Relaxed structures: Ti4AgAl5

In Ti4AgAl5, every Ag atom was replaced by Cu or Ir. Each began in the structure of Ti4AgAl5, and the atoms and the lattice relaxed within its symmetry.

Ti4AgAl5 (P4/mmm), relaxed in PBEsol (VASP):
{"group": "P4/mmm", "cell": {"a": 2.823, "c": 19.847}, "sites": [["Ag", "1a", 0, 0, 0], ["Al", "1d", 0.5, 0.5, 0.5], ["Al", "2h", 0.5, 0.5, 0.1004], ["Al", "2h", 0.5, 0.5, 0.299], ["Ti", "2g", 0, 0, 0.1981], ["Ti", "2g", 0, 0, 0.399]]}

Ti4CuAl5 (P4/mmm), relaxed in PBEsol (VASP):
{"group": "P4/mmm", "cell": {"a": 2.817, "c": 19.157}, "sites": [["Al", "1d", 0.5, 0.5, 0.5], ["Al", "2h", 0.5, 0.5, 0.0843], ["Al", "2h", 0.5, 0.5, 0.2909], ["Cu", "1a", 0, 0, 0], ["Ti", "2g", 0, 0, 0.1859], ["Ti", "2g", 0, 0, 0.3949]]}

Ti4IrAl5 (P4/mmm), relaxed in PBEsol (VASP):
{"group": "P4/mmm", "cell": {"a": 2.842, "c": 19.108}, "sites": [["Al", "1d", 0.5, 0.5, 0.5], ["Al", "2h", 0.5, 0.5, 0.0834], ["Al", "2h", 0.5, 0.5, 0.2916], ["Ir", "1a", 0, 0, 0], ["Ti", "2g", 0, 0, 0.1882], ["Ti", "2g", 0, 0, 0.3961]]}
